Relaxed structures: SnGe5Se5Te

Hydrostatic pressure was applied to SnGe5Se5Te. The atoms and the lattice relaxed at each pressure.

SnGe5Se5Te (P2/m), unstable to distortion according to a learned potential, relaxed in PBEsol (GPAW):
{"group": "P2/m", "cell": {"a": 6.958, "b": 4.02, "c": 9.838, "beta": 90.13}, "sites": [["Ge", "1g", 0.5, 0, 0.5], ["Ge", "2m", 0.1594, 0, 0.8327], ["Ge", "2n", 0.3276, 0.5, 0.1718], ["Se", "1b", 0, 0.5, 0], ["Se", "2m", 0.1772, 0, 0.33], ["Se", "2n", 0.3426, 0.5, 0.6717], ["Sn", "1f", 0, 0.5, 0.5], ["Te", "1d", 0.5, 0, 0]]}

SnGe5Se5Te (P2/m), unstable to distortion according to a learned potential, relaxed in AM05 (VASP):
{"group": "P2/m", "cell": {"a": 6.975, "b": 4.029, "c": 9.864, "beta": 90.13}, "sites": [["Ge", "1g", 0.5, 0, 0.5], ["Ge", "2m", 0.1593, 0, 0.8329], ["Ge", "2n", 0.3278, 0.5, 0.1722], ["Se", "1b", 0, 0.5, 0], ["Se", "2m", 0.177, 0, 0.3303], ["Se", "2n", 0.3424, 0.5, 0.6717], ["Sn", "1f", 0, 0.5, 0.5], ["Te", "1d", 0.5, 0, 0]]}

SnGe5Se5Te (P2/m), at 1 GPa, relaxed in r2SCAN (VASP):
{"group": "P2/m", "cell": {"a": 7.001, "b": 4.046, "c": 9.897, "beta": 90.09}, "sites": [["Ge", "1g", 0.5, 0, 0.5], ["Ge", "2m", 0.1596, 0, 0.8343], ["Ge", "2n", 0.3297, 0.5, 0.173], ["Se", "1b", 0, 0.5, 0], ["Se", "2m", 0.1771, 0, 0.3307], ["Se", "2n", 0.342, 0.5, 0.6714], ["Sn", "1f", 0, 0.5, 0.5], ["Te", "1d", 0.5, 0, 0]]}

SnGe5Se5Te (P2/m), at 1 GPa, relaxed in PBEsol (GPAW):
{"group": "P2/m", "cell": {"a": 6.922, "b": 3.999, "c": 9.788, "beta": 90.13}, "sites": [["Ge", "1g", 0.5, 0, 0.5], ["Ge", "2m", 0.1593, 0, 0.8324], ["Ge", "2n", 0.3272, 0.5, 0.1715], ["Se", "1b", 0, 0.5, 0], ["Se", "2m", 0.1771, 0, 0.33], ["Se", "2n", 0.3426, 0.5, 0.6718], ["Sn", "1f", 0, 0.5, 0.5], ["Te", "1d", 0.5, 0, 0]]}

SnGe5Se5Te (P2/m), at 2 GPa, relaxed in r2SCAN (VASP):
{"group": "P2/m", "cell": {"a": 6.965, "b": 4.025, "c": 9.849, "beta": 90.1}, "sites": [["Ge", "1g", 0.5, 0, 0.5], ["Ge", "2m", 0.1595, 0, 0.8339], ["Ge", "2n", 0.3292, 0.5, 0.1726], ["Se", "1b", 0, 0.5, 0], ["Se", "2m", 0.1771, 0, 0.3306], ["Se", "2n", 0.342, 0.5, 0.6714], ["Sn", "1f", 0, 0.5, 0.5], ["Te", "1d", 0.5, 0, 0]]}

SnGe5Se5Te (P2/m), at 2 GPa, relaxed in PBEsol (GPAW):
{"group": "P2/m", "cell": {"a": 6.888, "b": 3.981, "c": 9.742, "beta": 90.12}, "sites": [["Ge", "1g", 0.5, 0, 0.5], ["Ge", "2m", 0.1594, 0, 0.8321], ["Ge", "2n", 0.3267, 0.5, 0.1712], ["Se", "1b", 0, 0.5, 0], ["Se", "2m", 0.1772, 0, 0.33], ["Se", "2n", 0.3427, 0.5, 0.6718], ["Sn", "1f", 0, 0.5, 0.5], ["Te", "1d", 0.5, 0, 0]]}

SnGe5Se5Te (P2/m), at 3 GPa, relaxed in r2SCAN (VASP):
{"group": "P2/m", "cell": {"a": 6.93, "b": 4.006, "c": 9.801, "beta": 90.1}, "sites": [["Ge", "1g", 0.5, 0, 0.5], ["Ge", "2m", 0.1594, 0, 0.8336], ["Ge", "2n", 0.3287, 0.5, 0.1722], ["Se", "1b", 0, 0.5, 0], ["Se", "2m", 0.177, 0, 0.3306], ["Se", "2n", 0.342, 0.5, 0.6714], ["Sn", "1f", 0, 0.5, 0.5], ["Te", "1d", 0.5, 0, 0]]}

SnGe5Se5Te (P2/m), at 3 GPa, relaxed in PBEsol (GPAW):
{"group": "P2/m", "cell": {"a": 6.858, "b": 3.963, "c": 9.697, "beta": 90.13}, "sites": [["Ge", "1g", 0.5, 0, 0.5], ["Ge", "2m", 0.1593, 0, 0.8319], ["Ge", "2n", 0.3265, 0.5, 0.171], ["Se", "1b", 0, 0.5, 0], ["Se", "2m", 0.1773, 0, 0.33], ["Se", "2n", 0.3427, 0.5, 0.6719], ["Sn", "1f", 0, 0.5, 0.5], ["Te", "1d", 0.5, 0, 0]]}

SnGe5Se5Te (P2/m), at 3 GPa, relaxed in AM05 (VASP):
{"group": "P2/m", "cell": {"a": 6.871, "b": 3.97, "c": 9.716, "beta": 90.13}, "sites": [["Ge", "1g", 0.5, 0, 0.5], ["Ge", "2m", 0.159, 0, 0.8319], ["Ge", "2n", 0.3265, 0.5, 0.1713], ["Se", "1b", 0, 0.5, 0], ["Se", "2m", 0.1771, 0, 0.3303], ["Se", "2n", 0.3426, 0.5, 0.6718], ["Sn", "1f", 0, 0.5, 0.5], ["Te", "1d", 0.5, 0, 0]]}
